Relaxed structures: GaInP2

In GaInP2, one P atom in 18 was replaced by As, Se or Te. All runs used one cell of 36 atoms, in which the atoms and the lattice relaxed.

As substituting for P in GaInP2 (C2/m), 1 in 18, relaxed in PBE:
36
Lattice="-1.8743 5.6668 -6.0275 -1.8743 -5.6668 -6.0275 -7.8855 0 7.3365" pbc="T T T"
In -3.751 0 -12.05
P -5.703 0 -10.074
As -3.166 0 -7.588
In -5.172 0 -5.589
P -3.844 -1.871 -4.055
P -3.844 1.871 -4.055
P -7.086 -3.778 -3.608
P -7.064 0 -3.626
P -7.086 3.778 -3.608
P -10.33 -1.887 -3.174
P -10.33 1.887 -3.174
Ga -2.613 -3.706 -2.842
Ga -2.561 0 -2.785
Ga -2.613 3.706 -2.842
Ga -5.818 -1.887 -2.357
Ga -5.818 1.887 -2.357
Ga -8.988 0 -1.98
Ga -9.069 -3.776 -1.904
Ga -9.069 3.776 -1.904
P -1.3 -1.892 -1.535
P -1.3 1.892 -1.535
P -4.56 -3.773 -1.106
P -4.552 0 -1.102
P -4.56 3.773 -1.106
P -7.801 -1.883 -0.673
P -7.801 1.883 -0.673
In -3.257 -1.889 0.435
In -3.257 1.889 0.435
In -6.506 -3.771 0.872
In -6.508 0 0.881
In -6.506 3.771 0.872
In -9.728 -1.921 1.341
In -9.728 1.921 1.341
P -8.451 0 2.872
Ga -3.945 0 3.672
P -5.925 0 5.375

Se substituting for P in GaInP2 (C2/m), 1 in 18, relaxed in PBE:
36
Lattice="-1.8788 5.6706 -6.0267 -1.8788 -5.6706 -6.0267 -7.8992 0 7.334" pbc="T T T"
P -5.705 0 -10.062
Se -3.178 0 -7.504
In -5.218 0 -5.583
P -3.839 -1.855 -4.094
P -3.839 1.855 -4.094
P -7.089 -3.773 -3.613
P -7.082 0 -3.616
P -7.089 3.773 -3.613
P -10.35 -1.859 -3.124
P -10.35 1.859 -3.124
Ga -2.639 -3.692 -2.866
Ga -2.639 3.692 -2.866
Ga -2.562 0 -2.799
Ga -5.828 -1.893 -2.357
Ga -5.828 1.893 -2.357
Ga -8.988 0 -1.981
P -1.31 -1.892 -1.542
P -1.31 1.892 -1.542
P -4.555 -3.779 -1.122
P -4.569 0 -1.113
P -4.555 3.779 -1.122
P -7.838 -1.891 -0.648
P -7.838 1.891 -0.648
In 0 0 -0.002
In -3.264 -1.886 0.433
In -3.264 1.886 0.433
In -6.518 -3.775 0.874
In -6.512 0 0.871
In -6.518 3.775 0.874
In -9.73 -1.951 1.35
In -9.73 1.951 1.35
P -8.464 0 2.85
Ga -3.956 0 3.663
Ga -7.202 -1.885 4.103
Ga -7.202 1.885 4.103
P -5.936 0 5.369

Te substituting for P in GaInP2 (C2/m), 1 in 18, relaxed in PBE:
36
Lattice="-1.8862 5.6915 -6.0459 -1.8862 -5.6915 -6.0459 -7.9589 0 7.3665" pbc="T T T"
P -5.745 0 -10.116
Te -3.18 0 -7.57
In -5.328 0 -5.578
P -3.882 -1.842 -4.106
P -3.882 1.842 -4.106
P -7.13 -3.789 -3.623
P -7.105 0 -3.63
P -7.13 3.789 -3.623
P -10.39 -1.866 -3.151
P -10.39 1.866 -3.151
Ga -2.724 -3.638 -2.896
Ga -2.724 3.638 -2.896
Ga -2.568 0 -2.795
Ga -5.87 -1.9 -2.349
Ga -5.87 1.9 -2.349
Ga -8.941 0 -2.002
Ga -9.139 -3.794 -1.897
Ga -9.139 3.794 -1.897
P -1.325 -1.899 -1.552
P -1.325 1.899 -1.552
P -4.614 -3.789 -1.114
P -4.603 0 -1.117
P -4.614 3.789 -1.114
P -7.865 -1.9 -0.667
P -7.865 1.9 -0.667
In -0.007 0 0.006
In -3.291 -1.897 0.426
In -3.291 1.897 0.426
In -6.567 -3.789 0.889
In -6.557 0 0.885
In -6.567 3.789 0.889
In -9.745 -2.016 1.417
In -9.745 2.016 1.417
P -8.495 0 2.887
Ga -3.997 0 3.678
P -5.983 0 5.412
